Relaxed structures: Zr2TaSiC4

Biaxial strain was applied to Zr2TaSiC4 in the (11-20) plane. Positive strain is tensile. Indices refer to the conventional cell of the ordered crystal (P3m1). The atoms and the rest of the lattice relaxed, so that the only stress is the imposed one.

Zr2TaSiC4 (P3m1), relaxed in HSE06:
{"group": "P3m1", "cell": {"a": 3.4, "c": 11.343}, "sites": [["C", "1a", 0, 0, 0.7699], ["C", "1b", "1/3", "2/3", 0.0089], ["C", "1b", "1/3", "2/3", 0.4989], ["C", "1c", "2/3", "1/3", 0.2268], ["Si", "1b", "1/3", "2/3", 0.183], ["Ta", "1a", 0, 0, 0.9434], ["Zr", "1b", "1/3", "2/3", 0.6914], ["Zr", "1c", "2/3", "1/3", 0.4299]]}

Zr2TaSiC4 (P3m1), -1.5% biaxial strain in the (11-20) plane, relaxed in r2SCAN:
{"group": "Cm", "cell": {"a": 5.811, "b": 3.456, "c": 11.22, "beta": 90.0}, "sites": [["C", "2a", 0.1695, 0.5, 0.2262], ["C", "2a", 0.3303, 0, 0.0091], ["C", "2a", 0.337, 0, 0.4982], ["C", "2a", 0.4939, 0.5, 0.7698], ["Si", "2a", 0.3365, 0, 0.1827], ["Ta", "2a", 0.4934, 0.5, 0.9447], ["Zr", "2a", 0.174, 0.5, 0.4293], ["Zr", "2a", 0.332, 0, 0.692]]}

Zr2TaSiC4 (P3m1), -1.5% biaxial strain in the (11-20) plane, relaxed in PBEsol:
{"group": "Cm", "cell": {"a": 5.767, "b": 3.432, "c": 11.181, "beta": 90.0}, "sites": [["C", "2a", 0.1704, 0.5, 0.2267], ["C", "2a", 0.3295, 0, 0.0098], ["C", "2a", 0.3381, 0, 0.4982], ["C", "2a", 0.4929, 0.5, 0.7686], ["Si", "2a", 0.3367, 0, 0.1844], ["Ta", "2a", 0.4925, 0.5, 0.9442], ["Zr", "2a", 0.1753, 0.5, 0.429], ["Zr", "2a", 0.3312, 0, 0.691]]}

Zr2TaSiC4 (P3m1), -1.5% biaxial strain in the (11-20) plane, relaxed in HSE06:
{"group": "Cm", "cell": {"a": 5.8, "b": 3.452, "c": 11.174, "beta": 90.0}, "sites": [["C", "2a", 0.1703, 0.5, 0.2264], ["C", "2a", 0.3303, 0, 0.0085], ["C", "2a", 0.337, 0, 0.4981], ["C", "2a", 0.4931, 0.5, 0.7692], ["Si", "2a", 0.3369, 0, 0.1835], ["Ta", "2a", 0.4932, 0.5, 0.9443], ["Zr", "2a", 0.1741, 0.5, 0.4301], ["Zr", "2a", 0.3317, 0, 0.6919]]}

Zr2TaSiC4 (P3m1), +1.5% biaxial strain in the (11-20) plane, relaxed in r2SCAN:
{"group": "Cm", "cell": {"a": 5.988, "b": 3.365, "c": 11.562, "beta": 90.0}, "sites": [["C", "2a", 0.165, 0.5, 0.9908], ["C", "2a", 0.1681, 0.5, 0.5003], ["C", "2a", 0.3347, 0, 0.7733], ["C", "2a", 0.4961, 0.5, 0.229], ["Si", "2a", 0.1692, 0.5, 0.8184], ["Ta", "2a", 0.4958, 0.5, 0.0571], ["Zr", "2a", 0.1667, 0.5, 0.3085], ["Zr", "2a", 0.3377, 0, 0.5706]]}

Zr2TaSiC4 (P3m1), +1.5% biaxial strain in the (11-20) plane, relaxed in PBEsol:
{"group": "Cm", "cell": {"a": 5.942, "b": 3.338, "c": 11.522, "beta": 90.0}, "sites": [["C", "2a", 0.1647, 0.5, 0.99], ["C", "2a", 0.1684, 0.5, 0.5002], ["C", "2a", 0.3354, 0, 0.7726], ["C", "2a", 0.4957, 0.5, 0.2301], ["Si", "2a", 0.1691, 0.5, 0.8169], ["Ta", "2a", 0.4953, 0.5, 0.0576], ["Zr", "2a", 0.1664, 0.5, 0.3095], ["Zr", "2a", 0.3382, 0, 0.5711]]}

Zr2TaSiC4 (P3m1), +1.5% biaxial strain in the (11-20) plane, relaxed in HSE06:
{"group": "Cm", "cell": {"a": 5.977, "b": 3.357, "c": 11.515, "beta": 90.0}, "sites": [["C", "2a", 0.165, 0.5, 0.9913], ["C", "2a", 0.1679, 0.5, 0.5004], ["C", "2a", 0.3354, 0, 0.773], ["C", "2a", 0.4956, 0.5, 0.2295], ["Si", "2a", 0.1694, 0.5, 0.8176], ["Ta", "2a", 0.4957, 0.5, 0.0575], ["Zr", "2a", 0.1669, 0.5, 0.3087], ["Zr", "2a", 0.3375, 0, 0.5699]]}

Zr2TaSiC4 (P3m1), +3% biaxial strain in the (11-20) plane, relaxed in r2SCAN:
{"group": "Cm", "cell": {"a": 6.077, "b": 3.332, "c": 11.733, "beta": 90.0}, "sites": [["C", "2a", 0.1644, 0.5, 0.9913], ["C", "2a", 0.1684, 0.5, 0.4996], ["C", "2a", 0.3349, 0, 0.7731], ["C", "2a", 0.4933, 0.5, 0.2285], ["Si", "2a", 0.1715, 0.5, 0.819], ["Ta", "2a", 0.4932, 0.5, 0.058], ["Zr", "2a", 0.1673, 0.5, 0.3084], ["Zr", "2a", 0.3403, 0, 0.5701]]}

Zr2TaSiC4 (P3m1), +3% biaxial strain in the (11-20) plane, relaxed in PBEsol:
{"group": "Cm", "cell": {"a": 6.03, "b": 3.304, "c": 11.692, "beta": 90.0}, "sites": [["C", "2a", 0.1639, 0.5, 0.9905], ["C", "2a", 0.1686, 0.5, 0.4994], ["C", "2a", 0.3365, 0, 0.7725], ["C", "2a", 0.4927, 0.5, 0.2296], ["Si", "2a", 0.1712, 0.5, 0.8175], ["Ta", "2a", 0.4924, 0.5, 0.0585], ["Zr", "2a", 0.1669, 0.5, 0.3094], ["Zr", "2a", 0.3411, 0, 0.5706]]}

Zr2TaSiC4 (P3m1), +3% biaxial strain in the (11-20) plane, relaxed in HSE06:
{"group": "Cm", "cell": {"a": 6.065, "b": 3.324, "c": 11.685, "beta": 90.0}, "sites": [["C", "2a", 0.1641, 0.5, 0.9917], ["C", "2a", 0.1682, 0.5, 0.4996], ["C", "2a", 0.3357, 0, 0.7729], ["C", "2a", 0.493, 0.5, 0.229], ["Si", "2a", 0.1713, 0.5, 0.8183], ["Ta", "2a", 0.4929, 0.5, 0.0584], ["Zr", "2a", 0.1678, 0.5, 0.3086], ["Zr", "2a", 0.3402, 0, 0.5694]]}

Zr2TaSiC4 (P3m1), +3% biaxial strain in the (11-20) plane, other dimensions held, relaxed in r2SCAN:
{"group": "Cm", "cell": {"a": 6.077, "b": 3.406, "c": 11.733, "beta": 90.0}, "sites": [["C", "2a", 0.1654, 0.5, 0.9929], ["C", "2a", 0.1677, 0.5, 0.4996], ["C", "2a", 0.334, 0, 0.7729], ["C", "2a", 0.4962, 0.5, 0.2287], ["Si", "2a", 0.1696, 0.5, 0.8195], ["Ta", "2a", 0.4961, 0.5, 0.0581], ["Zr", "2a", 0.167, 0.5, 0.3075], ["Zr", "2a", 0.3373, 0, 0.5688]]}

Zr2TaSiC4 (P3m1), +3% biaxial strain in the (11-20) plane, other dimensions held, relaxed in PBEsol:
{"group": "Cm", "cell": {"a": 6.03, "b": 3.38, "c": 11.692, "beta": 90.0}, "sites": [["C", "2a", 0.1652, 0.5, 0.9922], ["C", "2a", 0.1677, 0.5, 0.4995], ["C", "2a", 0.3348, 0, 0.7722], ["C", "2a", 0.496, 0.5, 0.2299], ["Si", "2a", 0.1694, 0.5, 0.8179], ["Ta", "2a", 0.4958, 0.5, 0.0586], ["Zr", "2a", 0.1669, 0.5, 0.3085], ["Zr", "2a", 0.3376, 0, 0.5692]]}

Zr2TaSiC4 (P3m1), +3% biaxial strain in the (11-20) plane, other dimensions held, relaxed in HSE06:
{"group": "Cm", "cell": {"a": 6.065, "b": 3.4, "c": 11.685, "beta": 90.0}, "sites": [["C", "2a", 0.1653, 0.5, 0.9934], ["C", "2a", 0.1676, 0.5, 0.4996], ["C", "2a", 0.3347, 0, 0.7727], ["C", "2a", 0.4958, 0.5, 0.2292], ["Si", "2a", 0.1696, 0.5, 0.8187], ["Ta", "2a", 0.496, 0.5, 0.0585], ["Zr", "2a", 0.1672, 0.5, 0.3077], ["Zr", "2a", 0.3372, 0, 0.5681]]}
